VTaNb (I4mm)

This crystal was modelled from TiTaNb (I4mm) by replacing Ti by V.

Structure relaxed by PBEsol in our DFT code. Relaxed separately: the hybrid HSE06 (our DFT code).

Computing times, on virtual CPUs of a shared AMD EPYC server
Method | k-points | One run
PBEsol (our DFT code) | 12×12×12 | 31 s on 1 CPU
r2SCAN (our DFT code) | 12×12×12 | 44 s on 1 CPU
r2SCAN-L (VASP) | 12×12×12 | not given
HSE06 (our DFT code) | 10×10×10 | 29 s on 4 CPUs
One run is the wall time to compute the 3-atom cell from scratch, at fixed geometry with those k-points, plus any analysis of its bands, orbitals and charges, which differs between methods.

The plasma energy is the unscreened one, from the bands' slopes on the Fermi surface, which was sampled on a fine grid of its own, and not on the k-mesh. It is not the plasmon's energy, which is shifted by transitions between bands. Among metals that have been measured, Drude fits to optical data mostly come within 10% of such values for simple and noble metals. They are up to about 40% lower for transition metals and their compounds, and lower still for strongly correlated ones. The mean over directions is a root mean square. Spin-orbit coupling can matter with Ta: in tests on metals with 5d elements, it lowered the plasma energy by 5% typically and 17% at most. The resistivity is only the part that phonons cause in a perfect, ordered crystal, by the Boltzmann equation with harmonic phonons and no thermal expansion. In tests, half of 74 compounds measured 1.1 to 2 times r2SCAN's value, or 1.2 to 2.1 times PBEsol's, in part from their defects. A quarter measured more, carbides often several times as much, and a few about a third less than was computed. Spin-orbit coupling is left out, and can matter with Ta: in tests with Ta, W, Re, Ir and Pt, leaving it out put the resistivity 4 to 36% low. With a mean free path under about 3 nm a real metal's resistivity begins to saturate. That is left out, and may be why PBEsol puts titanium's and vanadium's about 25% high. Vanadium's is 60% high in r2SCAN, which makes its coupling too strong. The mean over directions is the inverse of the mean conductivity, and is near a polycrystal's value. HSE06 tends to make a metal's bands too wide and its moments too large, so a GGA is often nearer to measurement.

Property | Method and value
Formation energy (eV/atom) | PBEsol gives 0.035, HSE06 gives 0.032
Volume per atom (Å³) | PBEsol gives 16.07, HSE06 gives 16.38
Resistivity from phonons at 300 K (mean over directions), in μΩ cm | PBEsol gives 26.9
Drude plasma energy (mean over directions), in eV | PBEsol gives 7.16

It has no band gap in PBEsol, and the states at the Fermi level are mainly V d, Nb d and Ta d. It has none in HSE06 either. r2SCAN in our DFT code disagrees on the resistivity from phonons at 300 K (mean over directions), giving 33.9 μΩ cm.

A sample of this composition has been made, with a cell that fits Im-3m (Uglov et al., 2023).

At 0 K, PBEsol finds no imaginary vibration in a supercell of 192 atoms, though HSE06 finds almost no stiffness against one strain. In PBEsol it is unstable against its elements.

Tetragonal, I4mm (No. 107), with a = 3.166 Å, c = 9.618 Å
V 2a (0, 0, 0.001)
Nb 2a (0, 0, 0.343)
Ta 2a (0, 0, 0.662)